Relaxed structures: Fe3Sn

In Fe3Sn, every Sn atom was replaced by In or Pb. Each began in the structure of Fe3Sn, and the atoms and the lattice relaxed within its symmetry.

Fe3Sn (P63/mmc), spin-polarized, relaxed in r2SCAN (VASP):
{"group": "P6_3/mmc", "cell": {"a": 5.483, "c": 4.349}, "sites": [["Fe", "6h", 0.1503, 0.3007, 0.75], ["Sn", "2c", "1/3", "2/3", 0.25]]}

Fe3In (P63/mmc), spin-polarized, relaxed in PBEsol (VASP):
{"group": "P6_3/mmc", "cell": {"a": 5.386, "c": 4.225}, "sites": [["Fe", "6h", 0.1494, 0.2988, 0.75], ["In", "2c", "1/3", "2/3", 0.25]]}

Fe3Pb (P63/mmc), spin-polarized, relaxed in PBEsol (VASP):
{"group": "P6_3/mmc", "cell": {"a": 5.576, "c": 4.239}, "sites": [["Fe", "6h", 0.144, 0.2879, 0.75], ["Pb", "2c", "1/3", "2/3", 0.25]]}

Fe3Pb (P63/mmc), held on the lattice of Fe3Sn, spin-polarized, relaxed in r2SCAN (VASP):
{"group": "P6_3/mmc", "cell": {"a": 5.483, "c": 4.349}, "sites": [["Fe", "6h", 0.1473, 0.2947, 0.75], ["Pb", "2c", "1/3", "2/3", 0.25]]}

Fe3Pb (P63/mmc), held on the lattice of Fe3Sn, spin-polarized, relaxed in PBEsol (VASP):
{"group": "P6_3/mmc", "cell": {"a": 5.353, "c": 4.253}, "sites": [["Fe", "6h", 0.1492, 0.2984, 0.75], ["Pb", "2c", "1/3", "2/3", 0.25]]}
